Relaxed structures: TaSn2S3Se3

In TaSn2S3Se3, one Se atom in 12 (site 1 of 3) was replaced by As or Te. All runs used one cell of 36 atoms, in which the atoms and the lattice relaxed.

TaSn2S3Se3 (P3m1), relaxed in r2SCAN+D3(BJ):
{"group": "P3m1", "cell": {"a": 3.64, "c": 18.253}, "sites": [["S", "1b", "1/3", "2/3", 0.2487], ["S", "1c", "2/3", "1/3", 0.0899], ["S", "1c", "2/3", "1/3", 0.7496], ["Se", "1b", "1/3", "2/3", 0.5795], ["Se", "1b", "1/3", "2/3", 0.9199], ["Se", "1c", "2/3", "1/3", 0.4107], ["Sn", "1a", 0, 0, 0.0091], ["Sn", "1a", 0, 0, 0.6688], ["Ta", "1a", 0, 0, 0.3238]]}

TaSn2S3Se3 (P3m1), relaxed in rVV10:
{"group": "P3m1", "cell": {"a": 3.714, "c": 18.1}, "sites": [["S", "1b", "1/3", "2/3", 0.7526], ["S", "1c", "2/3", "1/3", 0.247], ["S", "1c", "2/3", "1/3", 0.9078], ["Se", "1b", "1/3", "2/3", 0.0834], ["Se", "1b", "1/3", "2/3", 0.4229], ["Se", "1c", "2/3", "1/3", 0.5878], ["Sn", "1a", 0, 0, 0.3304], ["Sn", "1a", 0, 0, 0.9912], ["Ta", "1a", 0, 0, 0.6767]]}

TaSn2S3Se3 (P3m1), relaxed in HSE06+D3(BJ):
{"group": "P3m1", "cell": {"a": 3.59, "c": 17.565}, "sites": [["S", "1b", "1/3", "2/3", 0.2455], ["S", "1c", "2/3", "1/3", 0.0928], ["S", "1c", "2/3", "1/3", 0.752], ["Se", "1b", "1/3", "2/3", 0.5757], ["Se", "1b", "1/3", "2/3", 0.9167], ["Se", "1c", "2/3", "1/3", 0.4152], ["Sn", "1a", 0, 0, 0.0092], ["Sn", "1a", 0, 0, 0.6683], ["Ta", "1a", 0, 0, 0.3245]]}

As substituting for Se (site 1 of 3) in TaSn2S3Se3 (P3m1), 1 in 12, relaxed in r2SCAN+D3(BJ):
{"group": "P3m1", "cell": {"a": 7.261, "c": 18.317}, "sites": [["As", "1a", 0, 0, 0.0835], ["S", "1a", 0, 0, 0.7511], ["S", "1c", "2/3", "1/3", 0.2507], ["S", "1c", "2/3", "1/3", 0.9126], ["S", "3d", 0.0002, 0.5001, 0.7511], ["S", "3d", 0.1668, 0.3336, 0.2509], ["S", "3d", 0.1691, 0.3382, 0.9076], ["Se", "1a", 0, 0, 0.4207], ["Se", "1c", "2/3", "1/3", 0.5891], ["Se", "3d", 0.0011, 0.5006, 0.0807], ["Se", "3d", 0.1666, 0.3331, 0.5892], ["Se", "3d", 0.5003, 0.0005, 0.4207], ["Sn", "1b", "1/3", "2/3", 0.3317], ["Sn", "1b", "1/3", "2/3", 0.9903], ["Sn", "3d", 0.3266, 0.1633, 0.9905], ["Sn", "3d", 0.3333, 0.1666, 0.3313], ["Ta", "1b", "1/3", "2/3", 0.6759], ["Ta", "3d", 0.334, 0.167, 0.6762]]}

As substituting for Se (site 1 of 3) in TaSn2S3Se3 (P3m1), 1 in 12, relaxed in rVV10:
{"group": "P3m1", "cell": {"a": 7.405, "c": 18.189}, "sites": [["As", "1a", 0, 0, 0.0872], ["S", "1a", 0, 0, 0.7521], ["S", "1c", "2/3", "1/3", 0.2477], ["S", "1c", "2/3", "1/3", 0.9104], ["S", "3d", 0.0003, 0.5001, 0.7522], ["S", "3d", 0.1666, 0.3331, 0.2476], ["S", "3d", 0.1696, 0.3392, 0.9054], ["Se", "1a", 0, 0, 0.4232], ["Se", "1c", "2/3", "1/3", 0.5874], ["Se", "3d", 0.0008, 0.5004, 0.0844], ["Se", "3d", 0.1665, 0.333, 0.5876], ["Se", "3d", 0.5001, 0.0001, 0.4231], ["Sn", "1b", "1/3", "2/3", 0.3308], ["Sn", "1b", "1/3", "2/3", 0.9911], ["Sn", "3d", 0.3267, 0.1634, 0.9903], ["Sn", "3d", 0.3333, 0.1666, 0.3308], ["Ta", "1b", "1/3", "2/3", 0.6759], ["Ta", "3d", 0.3347, 0.1673, 0.6766]]}

As substituting for Se (site 1 of 3) in TaSn2S3Se3 (P3m1), 1 in 12, relaxed in HSE06+D3(BJ):
{"group": "P3m1", "cell": {"a": 7.155, "c": 17.646}, "sites": [["As", "1a", 0, 0, 0.0874], ["S", "1a", 0, 0, 0.7542], ["S", "1c", "2/3", "1/3", 0.2483], ["S", "1c", "2/3", "1/3", 0.9101], ["S", "3d", 0.0001, 0.5001, 0.7543], ["S", "3d", 0.1667, 0.3334, 0.2483], ["S", "3d", 0.1691, 0.3382, 0.9048], ["Se", "1a", 0, 0, 0.4244], ["Se", "1c", "2/3", "1/3", 0.5843], ["Se", "3d", 0.0007, 0.5003, 0.0841], ["Se", "3d", 0.1666, 0.3332, 0.5845], ["Se", "3d", 0.5001, 0.0002, 0.4244], ["Sn", "1b", "1/3", "2/3", 0.3319], ["Sn", "1b", "1/3", "2/3", 0.9905], ["Sn", "3d", 0.3261, 0.1631, 0.9905], ["Sn", "3d", 0.3333, 0.1666, 0.3317], ["Ta", "1b", "1/3", "2/3", 0.675], ["Ta", "3d", 0.3342, 0.1671, 0.6753]]}

Te substituting for Se (site 1 of 3) in TaSn2S3Se3 (P3m1), 1 in 12, relaxed in r2SCAN+D3(BJ):
{"group": "P3m1", "cell": {"a": 7.305, "c": 18.36}, "sites": [["S", "1a", 0, 0, 0.7502], ["S", "1c", "2/3", "1/3", 0.2529], ["S", "1c", "2/3", "1/3", 0.9073], ["S", "3d", 0.0001, 0.5001, 0.7502], ["S", "3d", 0.1671, 0.3341, 0.9075], ["S", "3d", 0.1677, 0.3354, 0.2535], ["Se", "1a", 0, 0, 0.4217], ["Se", "1c", "2/3", "1/3", 0.5898], ["Se", "3d", 0.1666, 0.3332, 0.5898], ["Se", "3d", 0.5006, 0.0013, 0.4223], ["Se", "3d", 0.5008, 0.0017, 0.0761], ["Sn", "1b", "1/3", "2/3", 0.3347], ["Sn", "1b", "1/3", "2/3", 0.9887], ["Sn", "3d", 0.3336, 0.1668, 0.3333], ["Sn", "3d", 0.3343, 0.1671, 0.9875], ["Ta", "1b", "1/3", "2/3", 0.6757], ["Ta", "3d", 0.3334, 0.1667, 0.6759], ["Te", "1a", 0, 0, 0.0903]]}

Te substituting for Se (site 1 of 3) in TaSn2S3Se3 (P3m1), 1 in 12, relaxed in rVV10:
{"group": "P3m1", "cell": {"a": 7.45, "c": 18.218}, "sites": [["S", "1a", 0, 0, 0.7515], ["S", "1c", "2/3", "1/3", 0.2494], ["S", "1c", "2/3", "1/3", 0.9048], ["S", "3d", 0.0002, 0.5001, 0.7514], ["S", "3d", 0.1675, 0.3351, 0.9053], ["S", "3d", 0.1682, 0.3363, 0.2502], ["Se", "1a", 0, 0, 0.4239], ["Se", "1c", "2/3", "1/3", 0.5883], ["Se", "3d", 0.1666, 0.3332, 0.5882], ["Se", "3d", 0.5009, 0.0018, 0.4248], ["Se", "3d", 0.5012, 0.0024, 0.0797], ["Sn", "1b", "1/3", "2/3", 0.3346], ["Sn", "1b", "1/3", "2/3", 0.9897], ["Sn", "3d", 0.3337, 0.1668, 0.3323], ["Sn", "3d", 0.3344, 0.1672, 0.9874], ["Ta", "1b", "1/3", "2/3", 0.6762], ["Ta", "3d", 0.3337, 0.1668, 0.6765], ["Te", "1a", 0, 0, 0.0939]]}

Te substituting for Se (site 1 of 3) in TaSn2S3Se3 (P3m1), 1 in 12, relaxed in HSE06+D3(BJ):
{"group": "P3m1", "cell": {"a": 7.203, "c": 17.651}, "sites": [["S", "1a", 0, 0, 0.7535], ["S", "1c", "2/3", "1/3", 0.2498], ["S", "1c", "2/3", "1/3", 0.9045], ["S", "3d", 0.0002, 0.5001, 0.7535], ["S", "3d", 0.1674, 0.3348, 0.905], ["S", "3d", 0.1682, 0.3364, 0.2508], ["Se", "1a", 0, 0, 0.4249], ["Se", "1c", "2/3", "1/3", 0.5853], ["Se", "3d", 0.1666, 0.3332, 0.5851], ["Se", "3d", 0.501, 0.0021, 0.4259], ["Se", "3d", 0.5011, 0.0023, 0.0799], ["Sn", "1b", "1/3", "2/3", 0.3355], ["Sn", "1b", "1/3", "2/3", 0.9895], ["Sn", "3d", 0.3337, 0.1668, 0.3332], ["Sn", "3d", 0.3342, 0.1671, 0.9875], ["Ta", "1b", "1/3", "2/3", 0.675], ["Ta", "3d", 0.3334, 0.1667, 0.6752], ["Te", "1a", 0, 0, 0.0936]]}
